Crystal record: Ru2Rh4CoCu (C222)

Ru2Rh4CoCu was modelled from RuIr2Co (I-4m2) by replacing 50% of the Co by Cu in an ordered pattern, then replacing Ir by Rh.

We optimised the atoms and lattice with plane-wave PBEsol in our DFT code, keeping the symmetry. For comparison we relaxed it with the hybrid HSE06 (our DFT code) and the machine-learned potential MACE-MPA-0.

Computing times, on virtual CPUs of a shared AMD EPYC server
Method | k-points | One run
PBEsol (our DFT code) | 8×8×7 | 2.4 min on 1 CPU
r2SCAN (VASP) | 8×8×7 | not given
HSE06 (our DFT code) | 7×7×6 | 1.7 min on 12 CPUs
MACE-MPA-0 | n/a | under 1 s on 1 CPU
PBEsol+DMFT (w2dynamics) | 8×8×6 | not given
One run is the wall time to compute the 8-atom cell from scratch, at fixed geometry with those k-points, plus any analysis of its bands, orbitals and charges, which differs between methods. DMFT's k-points and times are for primitive cells, which can have fewer atoms, and one run covers its bands and all the iterations of its loop.

HSE06 tends to make a metal's bands too wide and its moments too large, so a GGA is often nearer to measurement. The density of states is a broadened average over interpolated bands, and can be 20% or more from the value at the Fermi level itself. Bulk Ru2Rh4CoCu was computed with parallel spins. At its relaxed geometry under PBEsol, the lower of two antiparallel starts ends within 15 meV per magnetic atom, so the true order is left open.

data_Ru2Rh4CoCu
_symmetry_space_group_name_H-M 'C222'
_symmetry_Int_Tables_number 21
_cell_length_a 5.234
_cell_length_b 7.51
_cell_length_c 5.238
_cell_angle_alpha 90
_cell_angle_beta 90
_cell_angle_gamma 90
loop_
_atom_site_label
_atom_site_fract_x
_atom_site_fract_y
_atom_site_fract_z
Cu1 0 0 0
Co1 0 0.5 0.5
Ru1 0.25 0.25 0.2555
Rh1 0 0.5 0
Rh2 0 0 0.5
Rh3 0.25 0.75 0.2482

At 0 K, PBEsol finds no imaginary vibration at the zone centre. In PBEsol it is unstable against its elements.

Property | PBEsol | HSE06 | MACE-MPA-0
Formation energy (eV/atom) | 0.122 | n/a | 0.115
Spin moment per atom (μB) | 0.20 | 0.77 | n/a
Volume per atom (Å³) | 12.87 | n/a | 13.51
Bulk modulus (GPa) | 274 | n/a | 254
Density of states at E_F (states/eV per atom) | 1.31 | 0.57 | n/a
Shear modulus (GPa) | 142 | n/a | 123

It has no band gap in PBEsol, and the states at the Fermi level are mainly Rh d and Ru d. It has none in HSE06 either. Dynamical mean-field theory (PBEsol+DMFT in w2dynamics; U = 7.3 eV and J = 0.88 eV on Co d; U = 9.4 eV and J = 0.98 eV on Cu d; U = 4.5 eV and J = 0.67 eV on Rh d; U = 4.7 eV and J = 0.62 eV on Ru d) describes the paramagnet at 600 K. Such results depend on U and J. The paramagnet is a Fermi liquid. It has a mass enhancement of 1.5 and unscreened d moments of up to 0.8 μB.